Computed properties of Ba2F3Cl (R3m)

Ba2F3Cl was built from Sr2F3Cl (R3m; itself made from SrF2 by substitution) by replacing Sr by Ba.

PBEsol: plane-wave DFT (our DFT code), gave the structure
HSE06@PBE: hybrid DFT (GPAW), at the PBEsol geometry
SevenNet-0: machine-learned potential, relaxed for itself
r2SCAN: meta-GGA DFT (our DFT code), at the PBEsol geometry

Computing times, on virtual CPUs of a shared Intel Xeon (Granite Rapids) server
Method | k-points | One run
PBEsol (our DFT code) | 7×7×7 | 17 s on 1 CPU
r2SCAN (our DFT code) | 7×7×7 | 33 s on 1 CPU
HSE06@PBE (GPAW) | 4×4×4 | not given
SevenNet-0 | n/a | under 1 s on 1 CPU
One run is the wall time to compute the 6-atom cell from scratch, at fixed geometry with those k-points, plus any analysis of its bands, orbitals and charges, which differs between methods.

The crystal is trigonal (R3m). Its primitive cell in extended XYZ format, in Å:
6
Lattice="2.1931 3.7985 0 -2.1931 3.7985 0 0 -2.5324 8.4539" pbc="T T T"
F 0 0 3.09
F 0 2.532 1.339
F 0 5.065 4.636
Cl 0 2.532 7.336
Ba 0 0 0.606
Ba 0 2.532 4.129

Property | Method and value
Band gap (eV) | PBEsol gives 5.94, HSE06@PBE gives 7.45, r2SCAN gives 6.63
Formation energy (eV/atom) | PBEsol gives −3.544, SevenNet-0 gives −3.536
Volume per atom (Å³) | PBEsol gives 23.48, SevenNet-0 gives 25.01
Mean static permittivity | PBEsol gives 7.5
Bulk modulus (GPa) | PBEsol gives 37, SevenNet-0 gives 34
Harmonic-mean electron mass (m_e) | PBEsol gives 0.488, r2SCAN gives 0.521
Mean electronic permittivity | PBEsol gives 2.52, r2SCAN gives 2.39
Shear modulus (GPa) | PBEsol gives 14, SevenNet-0 gives 15
Debye temperature from elasticity (K) | PBEsol gives 207, SevenNet-0 gives 217
Highest TO phonon at Γ (cm⁻¹) | PBEsol gives 299, SevenNet-0 gives 285

In PBEsol the gap is nearly direct.

At 0 K, PBEsol finds no imaginary vibration at the zone centre.